Relaxed structures: MnFeAs

Biaxial strain was applied to MnFeAs in the (0001) plane. Positive strain is tensile. The atoms and the rest of the lattice relaxed, so that the only stress is the imposed one.

MnFeAs (P-62m), spin-polarized, relaxed in PBEsol (VASP):
{"group": "P-62m", "cell": {"a": 6.208, "c": 3.361}, "sites": [["As", "1b", 0, 0, 0.5], ["As", "2c", "1/3", "2/3", 0], ["Fe", "3f", 0, 0.2567, 0], ["Mn", "3g", 0, 0.5964, 0.5]]}

MnFeAs (P-62m), -2% biaxial strain in the (0001) plane, spin-polarized, relaxed in PBEsol (VASP):
{"group": "P-62m", "cell": {"a": 6.081, "c": 3.469}, "sites": [["As", "1b", 0, 0, 0.5], ["As", "2c", "1/3", "2/3", 0], ["Fe", "3f", 0, 0.2521, 0], ["Mn", "3g", 0, 0.5902, 0.5]]}

MnFeAs (P-62m), -1% biaxial strain in the (0001) plane, spin-polarized, relaxed in PBEsol (VASP):
{"group": "P-62m", "cell": {"a": 6.143, "c": 3.42}, "sites": [["As", "1b", 0, 0, 0.5], ["As", "2c", "1/3", "2/3", 0], ["Fe", "3f", 0, 0.2539, 0], ["Mn", "3g", 0, 0.5933, 0.5]]}

MnFeAs (P-62m), +1% biaxial strain in the (0001) plane, spin-polarized, relaxed in PBEsol (VASP):
{"group": "P-62m", "cell": {"a": 6.267, "c": 3.305}, "sites": [["As", "1b", 0, 0, 0.5], ["As", "2c", "1/3", "2/3", 0], ["Fe", "3f", 0, 0.2592, 0], ["Mn", "3g", 0, 0.599, 0.5]]}

MnFeAs (P-62m), +2% biaxial strain in the (0001) plane, spin-polarized, relaxed in PBEsol (VASP):
{"group": "P-62m", "cell": {"a": 6.329, "c": 3.256}, "sites": [["As", "1b", 0, 0, 0.5], ["As", "2c", "1/3", "2/3", 0], ["Fe", "3f", 0, 0.2613, 0], ["Mn", "3g", 0, 0.6012, 0.5]]}

MnFeAs (P-62m), +2% biaxial strain in the (0001) plane, other dimensions held, spin-polarized, relaxed in PBEsol (VASP):
{"group": "P-62m", "cell": {"a": 6.329, "c": 3.364}, "sites": [["As", "1b", 0, 0, 0.5], ["As", "2c", "1/3", "2/3", 0], ["Fe", "3f", 0, 0.2586, 0], ["Mn", "3g", 0, 0.5986, 0.5]]}
